Relaxed structures: PbIn2O4

In PbIn2O4, a fraction x of the Pb atoms was replaced by Ba. Every composition used one cell of 14 atoms with 2 of these sites, and the atoms and the lattice relaxed.

PbIn2O4 (C2/m), relaxed in r2SCAN (VASP):
{"group": "C2/m", "cell": {"a": 6.472, "b": 3.737, "c": 9.589, "beta": 102.98}, "sites": [["In", "4i", 0.2141, 0, 0.643], ["O", "4i", 0.1354, 0, 0.4057], ["O", "4i", 0.2146, 0.5, 0.1441], ["Pb", "2a", 0, 0, 0]]}

PbIn2O4 (C2/m), relaxed in PBEsol (VASP):
{"group": "C2/m", "cell": {"a": 6.457, "b": 3.729, "c": 9.541, "beta": 103.03}, "sites": [["In", "4i", 0.2145, 0, 0.6437], ["O", "4i", 0.1351, 0, 0.4052], ["O", "4i", 0.2138, 0.5, 0.1418], ["Pb", "2a", 0, 0, 0]]}

BaPbIn4O8 (P2/m), relaxed in PBEsol (VASP):
{"group": "P2/m", "cell": {"a": 6.55, "b": 3.792, "c": 9.518, "beta": 103.07}, "sites": [["Ba", "1a", 0, 0, 0], ["In", "2m", 0.2147, 0, 0.6404], ["In", "2n", 0.2887, 0.5, 0.3584], ["O", "2m", 0.1335, 0, 0.4028], ["O", "2m", 0.2961, 0, 0.8551], ["O", "2n", 0.2271, 0.5, 0.1451], ["O", "2n", 0.3621, 0.5, 0.5925], ["Pb", "1e", 0.5, 0.5, 0]]}

BaIn2O4 (R-3m), relaxed in r2SCAN (VASP):
{"group": "R-3m", "cell": {"a": 3.866, "c": 28.009}, "sites": [["Ba", "3a", 0, 0, 0], ["In", "6c", 0, 0, 0.2124], ["O", "6c", 0, 0, 0.1354], ["O", "6c", 0, 0, 0.2828]]}

BaIn2O4 (started in R-3m), relaxed in PBEsol (VASP):
{"group": "C2/m", "cell": {"a": 6.689, "b": 3.861, "c": 9.512, "beta": 103.56}, "sites": [["Ba", "2a", 0, 0, 0], ["In", "4i", 0.2127, 0, 0.6379], ["O", "4i", 0.135, 0, 0.4052], ["O", "4i", 0.2164, 0.5, 0.1488]]}
